Crystal record: Pt2ZnCu5 (I4/mmm)

Pt2ZnCu5 was built from Pt2AuCu5 (I4/mmm) by replacing Au by Zn.

Method
We optimised the atoms and lattice with plane-wave r2SCAN, keeping the symmetry. For comparison we relaxed it with the hybrid HSE06 and PBEsol.

Computing times, on virtual CPUs of a shared Intel Xeon server
Method | k-points | One run
r2SCAN | 9×9×9 | 1.7 min on 1 CPU
PBEsol | 9×9×9 | 96 s on 1 CPU
r2SCAN+SOC | 9×9×9 | 2.5 min on 2 CPUs
HSE12 | 7×7×7 | 78 s on 6 CPUs
HSE06 | 7×7×7 | 77 s on 6 CPUs
One run is the wall time to compute the 8-atom cell from scratch, at fixed geometry with those k-points, plus any analysis of its bands, orbitals and charges, which differs between methods.

The resistivity is only the part that phonons cause in a perfect, ordered crystal, by the Boltzmann equation with harmonic phonons and no thermal expansion. In tests, half of 74 compounds measured 1.1 to 2 times r2SCAN's value, or 1.2 to 2.1 times PBEsol's, in part from their defects. A quarter measured more, carbides often several times as much, and a few about a third less than was computed. Spin-orbit coupling is left out, and can matter with Pt: in tests with Ta, W, Re, Ir and Pt, leaving it out put the resistivity 4 to 36% low. The mean over directions is the inverse of the mean conductivity, and is near a polycrystal's value. HSE06 tends to make a metal's bands too wide and its moments too large, so a GGA is often nearer to measurement.

Structure
The crystal is tetragonal (I4/mmm). Its primitive cell in extended XYZ format, in Å:
8
Lattice="-2.5978 2.5978 3.7568 2.5978 -2.5978 3.7568 2.5978 2.5978 -3.7568" pbc="T T T"
Cu 0 0 0
Cu 1.299 1.299 1.878
Cu -1.299 1.299 1.878
Cu 1.299 1.299 -1.878
Cu 1.299 -1.299 1.878
Pt 0 2.598 0
Pt 2.598 0 0
Zn 0 0 3.757

Properties
Formation energy (eV/atom): r2SCAN gives −0.255, HSE06 gives −0.300, PBEsol gives −0.225
Volume per atom (Å³): r2SCAN gives 12.68, HSE06 gives 12.97, PBEsol gives 12.51
Resistivity from phonons at 300 K (mean over directions), in μΩ cm: r2SCAN gives 3.61, PBEsol gives 3.62
Bulk modulus (GPa): PBEsol gives 194

It has no band gap in r2SCAN. It has none in HSE12 or HSE06 either.

Stability
At 0 K, r2SCAN finds no imaginary vibration in a supercell of 64 atoms.